Relaxed structures: TaReS4

Sheets with different numbers of (001) layers were taken from layered TaReS4, stacked as in the bulk. Indices refer to the conventional cell of the ordered crystal (Pm). On the hexagonal axes of the simpler crystal in which Re and Ta aren't told apart, (001) is of the type {0001}. Each sheet stands free in vacuum, and its atoms and in-plane lattice relaxed.

A sheet of TaReS4 (Pm), 1 layer, relaxed in PBE+D3(BJ) (GPAW):
6
Lattice="5.5126 0 0 0 3.1829 0 0 0 16.1925" pbc="T T F"
S 1.794 0 6.492
S 4.63 1.591 6.534
Re 0.012 0 8.094
Ta 2.759 1.591 8.094
S 1.794 0 9.695
S 4.63 1.591 9.653

A sheet of TaReS4 (Pm), 2 layers, relaxed in PBE+D3(BJ) (GPAW):
12
Lattice="5.5095 0 0 0 3.182 0 0 0 22.2099" pbc="T T F"
S 1.788 0 6.474
S 4.621 1.591 6.512
Re 0.005 0 8.071
Ta 2.752 1.591 8.075
S 4.623 1.591 9.629
S 1.787 0 9.673
S 5.425 0 12.535
S 2.752 1.591 12.573
Re 3.644 0 14.133
Ta 0.881 1.591 14.129
S 5.426 0 15.732
S 2.75 1.591 15.692

A sheet of TaReS4 (Pm), 3 layers, relaxed in PBE+D3(BJ) (GPAW):
18
Lattice="5.5086 0 0 0 3.1817 0 0 0 28.2274" pbc="T T F"
S 1.782 0 6.46
S 4.614 1.591 6.499
Re 5.507 0 8.058
Ta 2.746 1.591 8.062
S 4.616 1.591 9.616
S 1.78 0 9.66
S 5.419 0 12.517
S 2.745 1.591 12.552
Re 3.636 0 14.111
Ta 0.875 1.591 14.111
S 5.419 0 15.711
S 2.744 1.591 15.667
S 3.549 0 18.566
S 0.876 1.591 18.603
Re 1.768 0 20.164
Ta 4.514 1.591 20.16
S 0.874 1.591 21.723
S 3.55 0 21.763
